Trigonal KNaSi7 from first principles

KNaSi7 was modelled from K2Pb7 (P-3m1; itself made from Rb2Hg7 by substitution) by replacing 50% of the K by Na in an ordered pattern, then replacing Pb by Si.

Structure relaxed by PBE in a DFT program. Relaxed separately: the machine-learned potential PET-OMat-S.

Computing times, on virtual CPUs of a shared Intel Xeon (Granite Rapids) server
Method | k-points | One run
PBE | 6×6×5 | 35 s on 1 CPU
r2SCAN+SOC | 6×6×5 | 2.4 min on 1 CPU
PET-OMat-S | n/a | under 1 s on 1 CPU
One run is the wall time to compute the 9-atom cell from scratch, at fixed geometry with those k-points, plus any analysis of its bands, orbitals and charges, which differs between methods.

The cell's proportions changed by 32% as it relaxed. The density of states is a broadened average over interpolated bands, and can be 20% or more from the value at the Fermi level itself.

data_KNaSi7
_symmetry_space_group_name_H-M 'P3m1'
_symmetry_Int_Tables_number 156
_cell_length_a 6.206
_cell_length_b 6.206
_cell_length_c 5.447
_cell_angle_alpha 90
_cell_angle_beta 90
_cell_angle_gamma 120
loop_
_atom_site_label
_atom_site_fract_x
_atom_site_fract_y
_atom_site_fract_z
Na1 0.3333 0.6667 0.8591
K1 0.6667 0.3333 0.1338
Si1 0.1979 0.3958 0.3504
Si2 0.2775 0.1388 0.6447
Si3 0 0 0.0221

Formation energy (eV/atom): PBE gives 0.228, PET-OMat-S gives 0.234
Volume per atom (Å³): PBE gives 20.19, PET-OMat-S gives 19.99
Bulk modulus (GPa): PET-OMat-S gives 34
Density of states at E_F (states/eV per atom): PBE gives 0.22

It has no band gap in PBE, and the states at the Fermi level are mainly Si p.

At 0 K, PET-OMat-S finds no imaginary vibration in a supercell of 72 atoms. In PBE it is unstable against its elements.